Relaxed structures: Pd4Si

The amount of Ge in Pd4Si was varied, by putting it in place of one Si atom in cells of 40 and 20 atoms. In each cell the atoms and the lattice relaxed.

Pd4Si (Fdd2), relaxed in r2SCAN+D3(BJ)-ATM:
{"group": "Fdd2", "cell": {"a": 9.441, "b": 10.639, "c": 5.992}, "sites": [["Pd", "16b", 0.07, 0.1142, 0.0006], ["Pd", "16b", 0.1146, 0.1887, 0.565], ["Si", "8a", 0, 0, 0.6487]]}

Pd4Si (Fdd2), relaxed in HSE06:
{"group": "Fdd2", "cell": {"a": 9.582, "b": 10.452, "c": 6.066}, "sites": [["Pd", "16b", 0.0713, 0.1163, 0.9997], ["Pd", "16b", 0.1174, 0.1866, 0.5655], ["Si", "8a", 0, 0, 0.6492]]}

Pd4Si (Fdd2), relaxed in HSE12s:
{"group": "Fdd2", "cell": {"a": 9.585, "b": 10.412, "c": 6.069}, "sites": [["Pd", "16b", 0.0722, 0.1167, 0.9997], ["Pd", "16b", 0.1179, 0.1855, 0.5656], ["Si", "8a", 0, 0, 0.6492]]}

Ge substituting for Si in Pd4Si (Fdd2), 12.5% Ge, relaxed in r2SCAN (doubtful: the cells may differ in a second way, such as a distortion that only some of them made, so their differences needn't come from the stated change):
{"group": "C2", "cell": {"a": 14.381, "b": 11.48, "c": 10.14, "beta": 134.75}, "sites": [["Ge", "2a", 0, 0.7805, 0], ["Pd", "4c", 0.0213, 0.9068, 0.2158], ["Pd", "4c", 0.0645, 0.0901, 0.6927], ["Pd", "4c", 0.0873, 0.5084, 0.987], ["Pd", "4c", 0.098, 0.3553, 0.7925], ["Pd", "4c", 0.1004, 0.34, 0.1893], ["Pd", "4c", 0.1015, 0.7475, 0.4971], ["Pd", "4c", 0.1044, 0.5963, 0.7068], ["Pd", "4c", 0.1276, 0.2548, 0.5621], ["Pd", "4c", 0.1295, 0.6619, 0.2663], ["Pd", "4c", 0.1304, 0.4904, 0.451], ["Pd", "4c", 0.1309, 0.1778, 0.0101], ["Pd", "4c", 0.1475, 0.1257, 0.3245], ["Pd", "4c", 0.1836, 0.8541, 0.8118], ["Pd", "4c", 0.1881, 0.7171, 0.0369], ["Pd", "4c", 0.1908, 0.9893, 0.5895], ["Pd", "4c", 0.1936, 0.9402, 0.17], ["Si", "2a", 0, 0.0543, 0], ["Si", "2b", 0, 0.4273, 0.5], ["Si", "2b", 0, 0.9158, 0.5], ["Si", "4c", 0.2406, 0.0198, 0.9936], ["Si", "4c", 0.2453, 0.8259, 0.4861]]}

Ge substituting for Si in Pd4Si (Fdd2), 12.5% Ge, relaxed in PBEsol (doubtful: the cells may differ in a second way, such as a distortion that only some of them made, so their differences needn't come from the stated change):
{"group": "C2", "cell": {"a": 14.246, "b": 11.411, "c": 10.055, "beta": 134.75}, "sites": [["Ge", "2a", 0, 0.7839, 0], ["Pd", "4c", 0.0154, 0.9086, 0.2131], ["Pd", "4c", 0.0651, 0.0915, 0.693], ["Pd", "4c", 0.0874, 0.5087, 0.9869], ["Pd", "4c", 0.0977, 0.3537, 0.793], ["Pd", "4c", 0.1004, 0.3402, 0.1893], ["Pd", "4c", 0.1013, 0.7462, 0.4953], ["Pd", "4c", 0.1062, 0.5971, 0.7085], ["Pd", "4c", 0.1273, 0.2539, 0.562], ["Pd", "4c", 0.1274, 0.4923, 0.4447], ["Pd", "4c", 0.1282, 0.6623, 0.2628], ["Pd", "4c", 0.1294, 0.1777, 0.0099], ["Pd", "4c", 0.1485, 0.1259, 0.3257], ["Pd", "4c", 0.1869, 0.8523, 0.8114], ["Pd", "4c", 0.1872, 0.7174, 0.0345], ["Pd", "4c", 0.1912, 0.9909, 0.59], ["Pd", "4c", 0.1964, 0.938, 0.1786], ["Si", "2a", 0, 0.0513, 0], ["Si", "2b", 0, 0.4278, 0.5], ["Si", "2b", 0, 0.9153, 0.5], ["Si", "4c", 0.2379, 0.0165, 0.9934], ["Si", "4c", 0.2434, 0.828, 0.482]]}

Ge substituting for Si in Pd4Si (Fdd2), 12.5% Ge, relaxed in r2SCAN+D3(BJ)-ATM (doubtful: the cells may differ in a second way, such as a distortion that only some of them made, so their differences needn't come from the stated change):
{"group": "C2", "cell": {"a": 14.325, "b": 11.439, "c": 10.105, "beta": 134.74}, "sites": [["Ge", "2a", 0, 0.7812, 0], ["Pd", "4c", 0.0199, 0.9072, 0.215], ["Pd", "4c", 0.0647, 0.0905, 0.6928], ["Pd", "4c", 0.087, 0.5086, 0.9866], ["Pd", "4c", 0.0977, 0.3548, 0.7923], ["Pd", "4c", 0.1006, 0.3402, 0.1893], ["Pd", "4c", 0.1015, 0.7471, 0.4966], ["Pd", "4c", 0.105, 0.5967, 0.7073], ["Pd", "4c", 0.1276, 0.2546, 0.5621], ["Pd", "4c", 0.1292, 0.6621, 0.2655], ["Pd", "4c", 0.1298, 0.4911, 0.4498], ["Pd", "4c", 0.1304, 0.1775, 0.0103], ["Pd", "4c", 0.1475, 0.1258, 0.3247], ["Pd", "4c", 0.1843, 0.8536, 0.8116], ["Pd", "4c", 0.188, 0.7172, 0.0364], ["Pd", "4c", 0.1909, 0.9899, 0.5899], ["Pd", "4c", 0.1945, 0.9392, 0.172], ["Si", "2a", 0, 0.0532, 0], ["Si", "2b", 0, 0.4274, 0.5], ["Si", "2b", 0, 0.9157, 0.5], ["Si", "4c", 0.2401, 0.0192, 0.9934], ["Si", "4c", 0.245, 0.8266, 0.4854]]}

Ge substituting for Si in Pd4Si (Fdd2), 12.5% Ge, relaxed in HSE06 (doubtful: the cells may differ in a second way, such as a distortion that only some of them made, so their differences needn't come from the stated change):
{"group": "C2", "cell": {"a": 14.343, "b": 11.514, "c": 10.123, "beta": 134.77}, "sites": [["Ge", "2a", 0, 0.7803, 0], ["Pd", "4c", 0.0223, 0.9068, 0.2158], ["Pd", "4c", 0.0661, 0.0895, 0.6947], ["Pd", "4c", 0.0888, 0.5079, 0.9888], ["Pd", "4c", 0.0986, 0.3553, 0.7912], ["Pd", "4c", 0.1006, 0.3402, 0.1916], ["Pd", "4c", 0.1019, 0.7486, 0.4982], ["Pd", "4c", 0.1042, 0.595, 0.7068], ["Pd", "4c", 0.1284, 0.6632, 0.2663], ["Pd", "4c", 0.1285, 0.2552, 0.5616], ["Pd", "4c", 0.1309, 0.4895, 0.4526], ["Pd", "4c", 0.1309, 0.1772, 0.0103], ["Pd", "4c", 0.1467, 0.1251, 0.3227], ["Pd", "4c", 0.1823, 0.8554, 0.8114], ["Pd", "4c", 0.1861, 0.7169, 0.0345], ["Pd", "4c", 0.1899, 0.9894, 0.589], ["Pd", "4c", 0.1926, 0.9402, 0.1685], ["Si", "2a", 0, 0.0558, 0], ["Si", "2b", 0, 0.4265, 0.5], ["Si", "2b", 0, 0.9163, 0.5], ["Si", "4c", 0.2416, 0.0194, 0.994], ["Si", "4c", 0.2457, 0.8262, 0.4879]]}

Ge substituting for Si in Pd4Si (Fdd2), 12.5% Ge, relaxed in HSE12s (doubtful: the cells may differ in a second way, such as a distortion that only some of them made, so their differences needn't come from the stated change):
{"group": "C2", "cell": {"a": 14.323, "b": 11.524, "c": 10.112, "beta": 134.81}, "sites": [["Ge", "2a", 0, 0.78, 0], ["Pd", "4c", 0.0244, 0.9061, 0.2175], ["Pd", "4c", 0.0662, 0.0894, 0.6956], ["Pd", "4c", 0.0897, 0.5073, 0.9899], ["Pd", "4c", 0.0979, 0.3552, 0.7905], ["Pd", "4c", 0.1006, 0.3396, 0.1918], ["Pd", "4c", 0.1026, 0.7494, 0.4995], ["Pd", "4c", 0.1035, 0.5947, 0.7064], ["Pd", "4c", 0.1268, 0.6628, 0.2661], ["Pd", "4c", 0.1292, 0.2552, 0.5622], ["Pd", "4c", 0.1322, 0.1776, 0.0123], ["Pd", "4c", 0.1322, 0.4885, 0.4551], ["Pd", "4c", 0.1468, 0.1251, 0.3224], ["Pd", "4c", 0.181, 0.8557, 0.8111], ["Pd", "4c", 0.1851, 0.7171, 0.0342], ["Pd", "4c", 0.19, 0.9896, 0.5894], ["Pd", "4c", 0.191, 0.9409, 0.1645], ["Si", "2a", 0, 0.0573, 0], ["Si", "2b", 0, 0.4259, 0.5], ["Si", "2b", 0, 0.9172, 0.5], ["Si", "4c", 0.2425, 0.0203, 0.9944], ["Si", "4c", 0.2464, 0.8257, 0.4885]]}

Ge substituting for Si in Pd4Si (Fdd2), 25% Ge, relaxed in r2SCAN:
{"group": "C2", "cell": {"a": 11.379, "b": 5.497, "c": 9.649, "beta": 91.99}, "sites": [["Ge", "2b", 0, 0.9825, 0.5], ["Pd", "4c", 0.055, 0.3273, 0.8391], ["Pd", "4c", 0.0798, 0.7337, 0.3051], ["Pd", "4c", 0.116, 0.0368, 0.0694], ["Pd", "4c", 0.1204, 0.5641, 0.5665], ["Pd", "4c", 0.1338, 0.231, 0.342], ["Pd", "4c", 0.1346, 0.7906, 0.8233], ["Pd", "4c", 0.1817, 0.5409, 0.0812], ["Pd", "4c", 0.1914, 0.0841, 0.6147], ["Si", "2a", 0, 0.6747, 0], ["Si", "4c", 0.2416, 0.4225, 0.76]]}

Ge substituting for Si in Pd4Si (Fdd2), 25% Ge, relaxed in PBEsol:
{"group": "C2", "cell": {"a": 11.487, "b": 5.381, "c": 9.509, "beta": 91.82}, "sites": [["Ge", "2b", 0, 0.9908, 0.5], ["Pd", "4c", 0.052, 0.3255, 0.8314], ["Pd", "4c", 0.0811, 0.7319, 0.3023], ["Pd", "4c", 0.1128, 0.0371, 0.067], ["Pd", "4c", 0.1176, 0.5658, 0.566], ["Pd", "4c", 0.132, 0.7979, 0.8198], ["Pd", "4c", 0.139, 0.232, 0.3389], ["Pd", "4c", 0.1841, 0.5355, 0.0735], ["Pd", "4c", 0.1933, 0.0869, 0.6093], ["Si", "2a", 0, 0.6658, 0], ["Si", "4c", 0.2408, 0.4187, 0.7676]]}

Ge substituting for Si in Pd4Si (Fdd2), 25% Ge, relaxed in r2SCAN+D3(BJ)-ATM:
{"group": "C2", "cell": {"a": 11.374, "b": 5.464, "c": 9.608, "beta": 91.92}, "sites": [["Ge", "2b", 0, 0.9842, 0.5], ["Pd", "4c", 0.0547, 0.3262, 0.8377], ["Pd", "4c", 0.0799, 0.7332, 0.3045], ["Pd", "4c", 0.1155, 0.0369, 0.0692], ["Pd", "4c", 0.1198, 0.5642, 0.5664], ["Pd", "4c", 0.1338, 0.7922, 0.8227], ["Pd", "4c", 0.1341, 0.2314, 0.3418], ["Pd", "4c", 0.1822, 0.54, 0.0801], ["Pd", "4c", 0.1919, 0.0844, 0.6137], ["Si", "2a", 0, 0.6728, 0], ["Si", "4c", 0.2415, 0.4226, 0.7608]]}

Ge substituting for Si in Pd4Si (Fdd2), 25% Ge, relaxed in HSE06:
{"group": "C2", "cell": {"a": 11.238, "b": 5.525, "c": 9.728, "beta": 91.79}, "sites": [["Ge", "2b", 0, 0.9775, 0.5], ["Pd", "4c", 0.0596, 0.3235, 0.8417], ["Pd", "4c", 0.0808, 0.7354, 0.3062], ["Pd", "4c", 0.1173, 0.0344, 0.0719], ["Pd", "4c", 0.122, 0.5659, 0.567], ["Pd", "4c", 0.1295, 0.2315, 0.3441], ["Pd", "4c", 0.1335, 0.7895, 0.8254], ["Pd", "4c", 0.1794, 0.5387, 0.0826], ["Pd", "4c", 0.1892, 0.0842, 0.6171], ["Si", "2a", 0, 0.6756, 0], ["Si", "4c", 0.2423, 0.4297, 0.7555]]}

Ge substituting for Si in Pd4Si (Fdd2), 25% Ge, relaxed in HSE12s:
{"group": "C2", "cell": {"a": 11.145, "b": 5.532, "c": 9.777, "beta": 91.56}, "sites": [["Ge", "2b", 0, 0.9753, 0.5], ["Pd", "4c", 0.062, 0.3213, 0.8436], ["Pd", "4c", 0.0818, 0.7362, 0.3072], ["Pd", "4c", 0.1182, 0.032, 0.0734], ["Pd", "4c", 0.123, 0.5675, 0.5671], ["Pd", "4c", 0.1273, 0.232, 0.345], ["Pd", "4c", 0.1325, 0.7897, 0.8263], ["Pd", "4c", 0.1779, 0.5361, 0.0833], ["Pd", "4c", 0.1877, 0.0852, 0.6181], ["Si", "2a", 0, 0.6751, 0], ["Si", "4c", 0.2423, 0.4344, 0.7532]]}
